Relaxed structures: Cs2ZrO3

In Cs2ZrO3, one Zr atom in 6 was replaced by Sc, Ti or Ta. All runs used one cell of 36 atoms, in which the atoms and the lattice relaxed.

Cs2ZrO3 (Cmcm), relaxed in r2SCAN:
{"group": "Cmcm", "cell": {"a": 11.35, "b": 7.728, "c": 5.953}, "sites": [["Cs", "8g", 0.1633, 0.1459, 0.25], ["O", "4c", 0, 0.1686, 0.75], ["O", "8e", 0.1176, 0.5, 0], ["Zr", "4c", 0, 0.4166, 0.75]]}

Cs2ZrO3 (Cmcm), relaxed in r2SCAN+D3(BJ):
{"group": "Cmcm", "cell": {"a": 11.288, "b": 7.68, "c": 5.934}, "sites": [["Cs", "8g", 0.1633, 0.1458, 0.25], ["O", "4c", 0, 0.1667, 0.75], ["O", "8e", 0.1182, 0.5, 0], ["Zr", "4c", 0, 0.416, 0.75]]}

Cs2ZrO3 (Cmcm), relaxed in HISS:
{"group": "Cmcm", "cell": {"a": 11.303, "b": 7.688, "c": 5.936}, "sites": [["Cs", "8g", 0.1631, 0.1439, 0.25], ["O", "4c", 0, 0.1696, 0.75], ["O", "8e", 0.1169, 0.5, 0], ["Zr", "4c", 0, 0.4167, 0.75]]}

Cs2ZrO3 (Cmcm), relaxed in HSE06:
{"group": "Cmcm", "cell": {"a": 11.377, "b": 7.749, "c": 5.952}, "sites": [["Cs", "8g", 0.1631, 0.1453, 0.25], ["O", "4c", 0, 0.1712, 0.75], ["O", "8e", 0.1166, 0.5, 0], ["Zr", "4c", 0, 0.4172, 0.75]]}

Sc substituting for Zr in Cs2ZrO3 (Cmcm), 1 in 6, spin-polarized, relaxed in r2SCAN:
36
Lattice="5.6629 3.8612 5.9552 -5.6629 3.8612 5.9552 0 -7.7246 5.9566" pbc="T T T"
O 0 -1.291 1.49
Zr 0 -4.512 4.463
Cs -1.846 -1.119 4.47
Cs 1.846 -1.119 4.47
O 0 1.308 4.489
Cs -3.805 2.734 4.477
Cs 3.805 2.734 4.477
O -1.336 -3.876 5.954
O 1.336 -3.876 5.954
O -1.339 3.849 5.956
O 1.339 3.849 5.956
Zr 0 -3.227 7.447
O 0 -1.309 7.445
Cs -1.845 1.148 7.442
Cs 1.845 1.148 7.442
Sc 0 4.388 7.446
O -1.338 -3.852 8.932
O 1.338 -3.852 8.932
O -4.329 -0.003 8.931
O 4.329 -0.003 8.931
O -1.338 3.838 8.938
O 1.338 3.838 8.938
Zr 0 -4.496 10.444
Cs -1.849 -1.128 10.407
Cs 1.849 -1.128 10.407
O 0 1.3 10.445
Zr 0 3.224 10.406
O -1.335 3.874 11.916
O 1.335 3.874 11.916
Cs -3.794 -2.75 13.411
Cs 3.794 -2.75 13.411
O 0 -1.289 13.394
Cs -1.865 1.173 13.391
Cs 1.865 1.173 13.391
Zr 0 4.515 13.397
O 0 1.293 16.334

Sc substituting for Zr in Cs2ZrO3 (Cmcm), 1 in 6, spin-polarized, relaxed in PBEsol:
36
Lattice="5.5967 3.7997 5.9138 -5.5967 3.7997 5.9138 0 -7.5982 5.913" pbc="T T T"
O 0 -1.244 1.483
Zr 0 -4.447 4.436
Cs -3.776 2.685 4.417
Cs 3.776 2.685 4.417
Cs -1.825 -1.096 4.453
Cs 1.825 -1.096 4.453
O 0 1.241 4.452
O -1.332 -3.806 5.913
O 1.332 -3.806 5.913
Zr 0 -3.161 7.391
O 0 -1.247 7.385
Cs -1.815 1.143 7.399
Cs 1.815 1.143 7.399
Sc 0 4.437 7.396
O -1.334 -3.797 8.864
O 1.334 -3.797 8.864
O -4.266 -0.005 8.872
O 4.266 -0.005 8.872
O -1.328 3.799 8.883
O 1.328 3.799 8.883
Cs -1.815 -1.108 10.349
Cs 1.815 -1.108 10.349
O 0 1.245 10.33
Zr 0 3.166 10.332
Zr 0 -4.439 10.36
O -1.322 -3.801 11.816
O 1.322 -3.801 11.816
O -1.332 3.804 11.833
O 1.332 3.804 11.833
Cs -3.743 -2.713 13.302
Cs 3.743 -2.713 13.302
O 0 -1.218 13.314
Cs -1.816 1.099 13.302
Cs 1.816 1.099 13.302
Zr 0 4.443 13.306
O 0 1.239 16.255

Sc substituting for Zr in Cs2ZrO3 (Cmcm), 1 in 6, spin-polarized, relaxed in r2SCAN+D3(BJ):
36
Lattice="5.6325 3.8355 5.9354 -5.6325 3.8355 5.9354 0 -7.673 5.9367" pbc="T T T"
O 0 -1.268 1.485
Zr 0 -4.487 4.448
Cs -1.837 -1.11 4.455
Cs 1.837 -1.11 4.455
O 0 1.285 4.478
Cs -3.785 2.716 4.461
Cs 3.785 2.716 4.461
O -1.335 -3.85 5.934
O 1.335 -3.85 5.934
O -1.338 3.827 5.936
O 1.338 3.827 5.936
Zr 0 -3.201 7.422
O 0 -1.285 7.42
Cs -1.835 1.139 7.417
Cs 1.835 1.139 7.417
Sc 0 4.367 7.422
O -1.337 -3.826 8.902
O 1.337 -3.826 8.902
O -4.299 -0.004 8.9
O 4.299 -0.004 8.9
O -1.337 3.815 8.907
O 1.337 3.815 8.907
Zr 0 -4.469 10.409
Cs -1.839 -1.12 10.373
Cs 1.839 -1.12 10.373
O 0 1.276 10.409
Zr 0 3.198 10.37
O -1.334 3.847 11.876
O 1.334 3.847 11.876
Cs -1.855 1.161 13.346
Cs 1.855 1.161 13.346
Cs -3.774 -2.732 13.365
Cs 3.774 -2.732 13.365
O 0 -1.263 13.354
Zr 0 4.488 13.352
O 0 1.269 16.279

Sc substituting for Zr in Cs2ZrO3 (Cmcm), 1 in 6, spin-polarized, relaxed in HISS:
36
Lattice="5.6331 3.8528 5.937 -5.6331 3.8528 5.937 0 -7.7078 5.9384" pbc="T T T"
O 0 -1.287 1.481
Zr 0 -4.497 4.444
Cs -1.836 -1.101 4.444
Cs 1.836 -1.101 4.444
O 0 1.31 4.463
Cs -3.779 2.748 4.471
Cs 3.779 2.748 4.471
O -1.323 -3.874 5.934
O 1.323 -3.874 5.934
O -1.327 3.828 5.939
O 1.327 3.828 5.939
Zr 0 -3.23 7.426
O 0 -1.327 7.43
Cs -1.836 1.117 7.411
Cs 1.836 1.117 7.411
Sc 0 4.32 7.428
O -1.325 -3.848 8.904
O 1.325 -3.848 8.904
O -4.312 0.008 8.901
O 4.312 0.008 8.901
O -1.326 3.808 8.911
O 1.326 3.808 8.911
Zr 0 -4.491 10.412
Cs -1.841 -1.11 10.373
Cs 1.841 -1.11 10.373
Zr 0 3.214 10.381
O 0 1.304 10.465
O -1.322 3.878 11.881
O 1.322 3.878 11.881
Cs -1.875 1.206 13.345
Cs 1.875 1.206 13.345
Cs -3.774 -2.762 13.375
Cs 3.774 -2.762 13.375
O 0 -1.27 13.367
Zr 0 4.516 13.353
O 0 1.307 16.256

Sc substituting for Zr in Cs2ZrO3 (Cmcm), 1 in 6, spin-polarized, relaxed in HSE06:
36
Lattice="5.6684 3.8819 5.9528 -5.6684 3.8819 5.9528 0 -7.7661 5.9544" pbc="T T T"
O 0 -1.312 1.487
Zr 0 -4.527 4.458
Cs -1.847 -1.12 4.457
Cs 1.847 -1.12 4.457
O 0 1.332 4.473
Cs -3.803 2.759 4.485
Cs 3.803 2.759 4.485
O -1.329 -3.901 5.95
O 1.329 -3.901 5.95
O -1.332 3.857 5.955
O 1.332 3.857 5.955
Zr 0 -3.256 7.446
O 0 -1.347 7.449
Cs -1.847 1.139 7.433
Cs 1.847 1.139 7.433
Sc 0 4.356 7.446
O -1.331 -3.876 8.928
O 1.331 -3.876 8.928
O -4.341 0.005 8.925
O 4.341 0.005 8.925
O -1.331 3.84 8.934
O 1.331 3.84 8.934
Zr 0 -4.521 10.439
Cs -1.852 -1.128 10.4
Cs 1.852 -1.128 10.4
Zr 0 3.242 10.408
O 0 1.327 10.48
O -1.328 3.904 11.913
O 1.328 3.904 11.913
Cs -3.8 -2.771 13.41
Cs 3.8 -2.771 13.41
O 0 -1.301 13.399
Cs -1.883 1.221 13.381
Cs 1.883 1.221 13.381
Zr 0 4.543 13.389
O 0 1.328 16.31

Ti substituting for Zr in Cs2ZrO3 (Cmcm), 1 in 6, relaxed in r2SCAN:
36
Lattice="5.6567 3.861 5.8872 -5.6567 3.861 5.8872 0 -7.7237 5.8883" pbc="T T T"
O 0 -1.296 1.464
Zr 0 -4.518 4.406
Cs -1.842 -1.128 4.422
Cs 1.842 -1.128 4.422
Cs -3.815 2.712 4.386
Cs 3.815 2.712 4.386
O 0 1.316 4.523
O -1.336 -3.882 5.897
O 1.336 -3.882 5.897
O -1.292 3.908 5.979
O 1.292 3.908 5.979
Zr 0 -3.235 7.384
O 0 -1.321 7.363
Cs -1.828 1.157 7.364
Cs 1.828 1.157 7.364
Ti 0 4.488 7.362
O -1.293 3.901 8.746
O 1.293 3.901 8.746
O -4.322 -0.004 8.816
O 4.322 -0.004 8.816
O -1.338 -3.856 8.878
O 1.338 -3.856 8.878
Zr 0 3.238 10.239
Cs -1.834 -1.144 10.325
Cs 1.834 -1.144 10.325
O 0 1.315 10.255
Zr 0 -4.486 10.378
O -1.336 3.875 11.732
O 1.336 3.875 11.732
Cs -3.772 -2.744 13.244
Cs 3.772 -2.744 13.244
Cs -1.849 1.139 13.245
Cs 1.849 1.139 13.245
Zr 0 4.511 13.221
O 0 -1.476 13.253
O 0 1.287 16.125

Ti substituting for Zr in Cs2ZrO3 (Cmcm), 1 in 6, relaxed in PBEsol:
36
Lattice="5.592 3.8041 5.8447 -5.592 3.8041 5.8447 0 -7.6105 5.8462" pbc="T T T"
O 0 -1.244 1.454
Zr 0 -4.46 4.373
Cs -1.818 -1.109 4.391
Cs 1.818 -1.109 4.391
Cs -3.774 2.675 4.355
Cs 3.774 2.675 4.355
O 0 1.265 4.503
O -1.334 -3.826 5.854
O 1.334 -3.826 5.854
O -1.292 3.856 5.935
O 1.292 3.856 5.935
Zr 0 -3.183 7.33
O 0 -1.272 7.311
Cs -1.802 1.136 7.31
Cs 1.802 1.136 7.31
Ti 0 4.433 7.309
O -1.292 3.847 8.684
O 1.292 3.847 8.684
O -1.336 -3.802 8.813
O 1.336 -3.802 8.813
O -4.259 -0.004 8.752
O 4.259 -0.004 8.752
Cs -1.81 -1.123 10.249
Cs 1.81 -1.123 10.249
O 0 1.263 10.176
Zr 0 3.182 10.166
Zr 0 -4.428 10.305
O -1.335 3.816 11.648
O 1.335 3.816 11.648
Cs -3.729 -2.707 13.149
Cs 3.729 -2.707 13.149
Zr 0 4.451 13.126
O 0 -1.418 13.16
Cs -1.823 1.114 13.151
Cs 1.823 1.114 13.151
O 0 1.234 16

Ti substituting for Zr in Cs2ZrO3 (Cmcm), 1 in 6, relaxed in r2SCAN+D3(BJ):
36
Lattice="5.6257 3.8351 5.868 -5.6257 3.8351 5.868 0 -7.6726 5.8696" pbc="T T T"
O 0 -1.273 1.46
Zr 0 -4.493 4.392
Cs -1.833 -1.12 4.406
Cs 1.833 -1.12 4.406
Cs -3.792 2.696 4.374
Cs 3.792 2.696 4.374
O 0 1.293 4.507
O -1.335 -3.855 5.878
O 1.335 -3.855 5.878
O -1.292 3.884 5.959
O 1.292 3.884 5.959
O 0 -1.296 7.339
Cs -1.82 1.147 7.339
Cs 1.82 1.147 7.339
Ti 0 4.463 7.338
Zr 0 -3.208 7.36
O -1.292 3.876 8.718
O 1.292 3.876 8.718
O -1.337 -3.83 8.848
O 1.337 -3.83 8.848
O -4.292 -0.005 8.788
O 4.292 -0.005 8.788
O 0 1.29 10.222
Zr 0 3.211 10.207
Zr 0 -4.46 10.344
Cs -1.825 -1.134 10.29
Cs 1.825 -1.134 10.29
O -1.336 3.847 11.695
O 1.336 3.847 11.695
Cs -3.752 -2.726 13.202
Cs 3.752 -2.726 13.202
O 0 -1.451 13.212
Cs -1.837 1.124 13.202
Cs 1.837 1.124 13.202
Zr 0 4.484 13.179
O 0 1.261 16.075

Ti substituting for Zr in Cs2ZrO3 (Cmcm), 1 in 6, relaxed in HISS:
36
Lattice="5.633 3.8402 5.8689 -5.633 3.8402 5.8689 0 -7.6831 5.8706" pbc="T T T"
O 0 -1.293 1.458
Zr 0 -4.495 4.389
Cs -1.831 -1.106 4.412
Cs 1.831 -1.106 4.412
Cs -3.8 2.71 4.369
Cs 3.8 2.71 4.369
O 0 1.318 4.523
O -1.322 -3.868 5.879
O 1.322 -3.868 5.879
O -1.279 3.891 5.963
O 1.279 3.891 5.963
O 0 -1.327 7.339
Cs -1.817 1.14 7.341
Cs 1.817 1.14 7.341
Ti 0 4.464 7.34
Zr 0 -3.225 7.362
O -1.279 3.88 8.718
O 1.279 3.88 8.718
O -4.313 -0.001 8.788
O 4.313 -0.001 8.788
O -1.324 -3.838 8.852
O 1.324 -3.838 8.852
O 0 1.315 10.224
Zr 0 3.221 10.207
Cs -1.825 -1.123 10.292
Cs 1.825 -1.123 10.292
Zr 0 -4.461 10.35
O -1.322 3.855 11.695
O 1.322 3.855 11.695
Cs -3.75 -2.749 13.201
Cs 3.75 -2.749 13.201
O 0 -1.484 13.218
Cs -1.842 1.122 13.206
Cs 1.842 1.122 13.206
Zr 0 4.489 13.179
O 0 1.285 16.058

Ti substituting for Zr in Cs2ZrO3 (Cmcm), 1 in 6, relaxed in HSE06:
36
Lattice="5.6701 3.8728 5.8848 -5.6701 3.8728 5.8848 0 -7.7477 5.8862" pbc="T T T"
O 0 -1.316 1.463
Zr 0 -4.528 4.402
Cs -1.841 -1.127 4.426
Cs 1.841 -1.127 4.426
Cs -3.827 2.72 4.375
Cs 3.827 2.72 4.375
O 0 1.34 4.532
O -1.328 -3.9 5.895
O 1.328 -3.9 5.895
O -1.285 3.921 5.977
O 1.285 3.921 5.977
Zr 0 -3.256 7.382
O 0 -1.352 7.358
Cs -1.828 1.164 7.362
Cs 1.828 1.164 7.362
Ti 0 4.496 7.359
O -1.286 3.91 8.743
O 1.286 3.91 8.743
O -4.344 0 8.812
O 4.344 0 8.812
O -1.331 -3.871 8.876
O 1.331 -3.871 8.876
Zr 0 3.252 10.236
Cs -1.835 -1.143 10.323
Cs 1.835 -1.143 10.323
O 0 1.339 10.253
Zr 0 -4.497 10.377
O -1.329 3.89 11.727
O 1.329 3.89 11.727
Cs -3.778 -2.764 13.234
Cs 3.778 -2.764 13.234
Cs -1.857 1.152 13.243
Cs 1.857 1.152 13.243
Zr 0 4.524 13.215
O 0 -1.506 13.252
O 0 1.31 16.106

Ta substituting for Zr in Cs2ZrO3 (Cmcm), 1 in 6, relaxed in r2SCAN:
36
Lattice="5.6681 3.8918 5.8946 -5.6681 3.8918 5.8946 0 -7.7774 5.8906" pbc="T T T"
O 0 -1.31 1.46
Zr 0 -4.551 4.414
Cs -1.845 -1.159 4.392
Cs 1.845 -1.159 4.392
O 0 1.334 4.424
Cs -3.819 2.76 4.438
Cs 3.819 2.76 4.438
O -1.339 -3.894 5.9
O 1.339 -3.894 5.9
O -1.302 3.922 5.99
O 1.302 3.922 5.99
Zr 0 -3.225 7.369
O 0 -1.31 7.35
Cs -1.843 1.105 7.353
Cs 1.843 1.105 7.353
Ta 0 4.518 7.373
O -4.327 0.002 8.825
O 4.327 0.002 8.825
O -1.303 3.908 8.752
O 1.303 3.908 8.752
O -1.344 -3.871 8.879
O 1.344 -3.871 8.879
Zr 0 -4.533 10.317
Cs -1.857 -1.123 10.321
Cs 1.857 -1.123 10.321
O 0 1.319 10.336
Zr 0 3.231 10.314
O -1.342 3.897 11.749
O 1.342 3.897 11.749
Zr 0 4.558 13.249
Cs -3.831 -2.727 13.275
Cs 3.831 -2.727 13.275
O 0 -1.431 13.276
Cs -1.863 1.169 13.271
Cs 1.863 1.169 13.271
O 0 1.312 16.179

Ta substituting for Zr in Cs2ZrO3 (Cmcm), 1 in 6, relaxed in PBEsol:
36
Lattice="5.611 3.8454 5.8601 -5.611 3.8454 5.8601 0 -7.6856 5.8565" pbc="T T T"
O 0 -1.272 1.451
Zr 0 -4.502 4.388
Cs -1.82 -1.148 4.362
Cs 1.82 -1.148 4.362
O 0 1.297 4.395
Cs -3.785 2.736 4.417
Cs 3.785 2.736 4.417
O -1.337 -3.849 5.865
O 1.337 -3.849 5.865
O -1.301 3.881 5.95
O 1.301 3.881 5.95
Zr 0 -3.184 7.324
O 0 -1.273 7.304
Cs -1.822 1.076 7.304
Cs 1.822 1.076 7.304
Ta 0 4.465 7.332
O -1.302 3.865 8.705
O 1.302 3.865 8.705
O -1.341 -3.827 8.826
O 1.341 -3.827 8.826
O -4.273 0.002 8.774
O 4.273 0.002 8.774
Zr 0 -4.483 10.255
Cs -1.835 -1.105 10.262
Cs 1.835 -1.105 10.262
O 0 1.28 10.281
Zr 0 3.188 10.256
O -1.34 3.847 11.681
O 1.34 3.847 11.681
Cs -3.799 -2.696 13.202
Cs 3.799 -2.696 13.202
O 0 -1.391 13.201
Cs -1.841 1.156 13.194
Cs 1.841 1.156 13.194
Zr 0 4.507 13.172
O 0 1.272 16.081

Ta substituting for Zr in Cs2ZrO3 (Cmcm), 1 in 6, relaxed in r2SCAN+D3(BJ):
36
Lattice="5.6381 3.866 5.8765 -5.6381 3.866 5.8765 0 -7.7268 5.873" pbc="T T T"
O 0 -1.286 1.456
Zr 0 -4.526 4.4
Cs -1.836 -1.149 4.38
Cs 1.836 -1.149 4.38
O 0 1.309 4.412
Cs -3.796 2.744 4.425
Cs 3.796 2.744 4.425
O -1.339 -3.868 5.882
O 1.339 -3.868 5.882
O -1.303 3.897 5.97
O 1.303 3.897 5.97
Zr 0 -3.2 7.347
O 0 -1.287 7.33
Cs -1.836 1.097 7.331
Cs 1.836 1.097 7.331
Ta 0 4.496 7.35
O -1.303 3.885 8.727
O 1.303 3.885 8.727
O -4.298 0.001 8.798
O 4.298 0.001 8.798
O -1.343 -3.847 8.851
O 1.343 -3.847 8.851
Zr 0 -4.509 10.287
Cs -1.847 -1.117 10.288
Cs 1.847 -1.117 10.288
O 0 1.295 10.303
Zr 0 3.205 10.282
O -1.341 3.87 11.714
O 1.341 3.87 11.714
Cs -3.81 -2.712 13.235
Cs 3.81 -2.712 13.235
O 0 -1.403 13.234
Cs -1.851 1.155 13.228
Cs 1.851 1.155 13.228
Zr 0 4.532 13.208
O 0 1.287 16.13

Ta substituting for Zr in Cs2ZrO3 (Cmcm), 1 in 6, relaxed in HSE06:
36
Lattice="5.6923 3.9096 5.8966 -5.6923 3.9096 5.8966 0 -7.8176 5.8955" pbc="T T T"
O 0 -1.346 1.464
Zr 0 -4.568 4.417
Cs -1.847 -1.171 4.388
Cs 1.847 -1.171 4.388
O 0 1.37 4.418
Cs -3.835 2.771 4.442
Cs 3.835 2.771 4.442
O -1.33 -3.914 5.904
O 1.33 -3.914 5.904
O -1.294 3.936 5.992
O 1.294 3.936 5.992
O 0 -1.341 7.349
Cs -1.855 1.101 7.345
Cs 1.855 1.101 7.345
Zr 0 -3.245 7.373
Ta 0 4.529 7.378
O -4.362 -0.001 8.83
O 4.362 -0.001 8.83
O -1.293 3.917 8.757
O 1.293 3.917 8.757
O -1.333 -3.886 8.882
O 1.333 -3.886 8.882
Zr 0 -4.55 10.32
Cs -1.865 -1.125 10.337
Cs 1.865 -1.125 10.337
O 0 1.341 10.348
Zr 0 3.242 10.321
O -1.333 3.914 11.753
O 1.333 3.914 11.753
Cs -3.851 -2.741 13.284
Cs 3.851 -2.741 13.284
O 0 -1.468 13.288
Cs -1.873 1.186 13.277
Cs 1.873 1.186 13.277
Zr 0 4.57 13.254
O 0 1.343 16.188
